Relaxed structures: InGaO3

Shear strain was applied to InGaO3 between [11-20] and [0001]. The strain is the decrease of the right angle between them, in hundredths of a radian. Only the atoms relaxed in the strained cells.

InGaO3 (P63/mmc), +1.12% shear strain between [11-20] and [0001], relaxed in HSE06 (VASP):
{"group": "C2/c", "cell": {"a": 3.322, "b": 5.754, "c": 12.066, "beta": 90.64}, "sites": [["Ga", "4e", 0, 0.3333, 0.75], ["In", "4a", 0, 0, 0], ["O", "4e", 0, 0, 0.75], ["O", "8f", 0.001, 0.3333, 0.5872]]}

InGaO3 (P63/mmc), +1.12% shear strain between [11-20] and [0001], relaxed in PBEsol (Quantum ESPRESSO):
{"group": "C2/c", "cell": {"a": 3.324, "b": 5.758, "c": 12.038, "beta": 90.64}, "sites": [["Ga", "4e", 0, 0.3334, 0.75], ["In", "4a", 0, 0, 0], ["O", "4e", 0, 0, 0.75], ["O", "8f", 0.0011, 0.3333, 0.5869]]}

InGaO3 (P63/mmc), +1.12% shear strain between [11-20] and [0001], relaxed in r2SCAN (VASP):
{"group": "C2/c", "cell": {"a": 3.329, "b": 5.765, "c": 12.072, "beta": 90.64}, "sites": [["Ga", "4e", 0, 0.3333, 0.75], ["In", "4a", 0, 0, 0], ["O", "4e", 0, 0, 0.75], ["O", "8f", 0.0011, 0.3333, 0.5874]]}

InGaO3 (P63/mmc), +2.25% shear strain between [11-20] and [0001], relaxed in HSE06 (VASP):
{"group": "C2/c", "cell": {"a": 3.322, "b": 5.754, "c": 12.067, "beta": 91.29}, "sites": [["Ga", "4e", 0, 0.3334, 0.75], ["In", "4a", 0, 0, 0], ["O", "4e", 0, 0.0001, 0.75], ["O", "8f", 0.002, 0.3333, 0.5872]]}

InGaO3 (P63/mmc), +2.25% shear strain between [11-20] and [0001], relaxed in PBEsol (Quantum ESPRESSO):
{"group": "C2/c", "cell": {"a": 3.325, "b": 5.758, "c": 12.039, "beta": 91.29}, "sites": [["Ga", "4e", 0, 0.3335, 0.75], ["In", "4a", 0, 0, 0], ["O", "4e", 0, 0.0002, 0.75], ["O", "8f", 0.0022, 0.3333, 0.5869]]}

InGaO3 (P63/mmc), +2.25% shear strain between [11-20] and [0001], relaxed in r2SCAN (VASP):
{"group": "C2/c", "cell": {"a": 3.329, "b": 5.765, "c": 12.072, "beta": 91.29}, "sites": [["Ga", "4e", 0, 0.3333, 0.75], ["In", "4a", 0, 0, 0], ["O", "4e", 0, 0, 0.75], ["O", "8f", 0.0021, 0.3333, 0.5875]]}

InGaO3 (P63/mmc), +3.38% shear strain between [11-20] and [0001], relaxed in HSE06 (VASP):
{"group": "C2/c", "cell": {"a": 3.322, "b": 5.754, "c": 12.068, "beta": 91.94}, "sites": [["Ga", "4e", 0, 0.3335, 0.75], ["In", "4a", 0, 0, 0], ["O", "4e", 0, 0.0003, 0.75], ["O", "8f", 0.003, 0.3333, 0.5872]]}

InGaO3 (P63/mmc), +3.38% shear strain between [11-20] and [0001], relaxed in PBEsol (Quantum ESPRESSO):
{"group": "C2/c", "cell": {"a": 3.325, "b": 5.758, "c": 12.04, "beta": 91.94}, "sites": [["Ga", "4e", 0, 0.3336, 0.75], ["In", "4a", 0, 0, 0], ["O", "4e", 0, 0.0004, 0.75], ["O", "8f", 0.0033, 0.3333, 0.5869]]}

InGaO3 (P63/mmc), +3.38% shear strain between [11-20] and [0001], relaxed in r2SCAN (VASP):
{"group": "C2/c", "cell": {"a": 3.329, "b": 5.765, "c": 12.073, "beta": 91.94}, "sites": [["Ga", "4e", 0, 0.3332, 0.75], ["In", "4a", 0, 0, 0], ["O", "4e", 0, 0, 0.75], ["O", "8f", 0.0032, 0.3332, 0.5875]]}
